EuCuZn4 (Cmmm)

The starting structure is that of Mg4TbCu (Cmmm), with Tb replaced by Eu, and Mg replaced by Zn.

VASP relaxed the atoms and the lattice in PBE+U, with PBE PAW potentials (Cu, Zn, Eu), a 520 eV cutoff, Gaussian smearing of 0.1 eV, U = 6 eV on Eu f and 3×3×6 k-points along the computed cell's own vectors. The spins are collinear and spin–orbit coupling is left out, so no moment has an orbital part. An atom's moment is the part within a sphere round it, so the atoms' moments needn't add up to the cell's. In a test, a search of spin orders like the one below ended with antiparallel spins for three in four known antiferromagnets, and with parallel ones for seven in eight ferromagnets.

Computing times, on virtual CPUs of a shared Intel Xeon server
Method | k-points | Work | Runs | Total CPU time
PBE+U (VASP) | 3×3×6 | 1 cell of 24 atoms, relaxed | 5 | 54 h
A total includes any relaxation, mostly from another method's geometry, and further runs for band edges, spin states, other properties or references, whose cells and meshes can differ.

The atoms moved far, or the cell changed much in shape, as it relaxed. So its bonds may not be those of the starting structure. The PBE+U formation energy is against the pure elements, each relaxed by the same method, and has no fitted corrections. In a test on known compounds, such values lay typically 0.05 eV per atom from measured enthalpies, and over 0.18 in one case of ten. It doesn't show whether the crystal is stable against other compounds.

Net spin moment of the 24-atom cell: PBE+U gives 28.72 μB
Formation energy: PBE+U gives −0.123 eV/atom
Volume: PBE+U gives 18.76 Å³ per atom

In PBE+U the state given has parallel spins, and no gap or one of under 0.1 eV. Its spins started with sizes of 7 μB on Eu. The crystal was first relaxed from a start with parallel spins, and two other patterns of signs were then tried at that geometry. The first state is the one given. The nearest other had antiparallel spins that don't cancel, with a net moment of 14.41 μB for this cell, and lay 2 meV per atom of Eu above it. So small a difference leaves the true order open. The relaxation kept the symmetry of the atoms and their starting spins. Any distortions of under 0.02 Å were then averaged out.

The crystal is orthorhombic (Cmmm). Its 24-atom cell in POSCAR format:
EuCuZn4
1.0
6.0404 -8.7832 0
6.0404 8.7832 0
0 0 4.243
Cu Zn Eu
4 16 4
Direct
0.4431 0.1648 0.5
0.1648 0.4431 0.5
0.5569 0.8352 0.5
0.8352 0.5569 0.5
0.3387 0.8808 0.5
0.1192 0.6613 0.5
0.1487 0.8513 0
0.8513 0.1487 0
0.9634 0.8132 0.5
0.8808 0.3387 0.5
0.9616 0.6046 0
0.1868 0.0366 0.5
0.6613 0.1192 0.5
0.5 0.5 0.5
0.8132 0.9634 0.5
0.0366 0.1868 0.5
0.6046 0.9616 0
0.3954 0.0384 0
0.0384 0.3954 0
0 0 0
0.2857 0.2857 0
0.7143 0.7143 0
0.3471 0.6529 0
0.6529 0.3471 0

Spin moments in μB, in the same order of atoms:
PBE+U: 0.00 0.00 0.00 0.00 0.00 0.00 0.00 0.00 0.00 0.00 0.00 0.00 0.00 0.02 0.00 0.00 0.00 0.00 0.00 0.00 6.74 6.74 6.73 6.73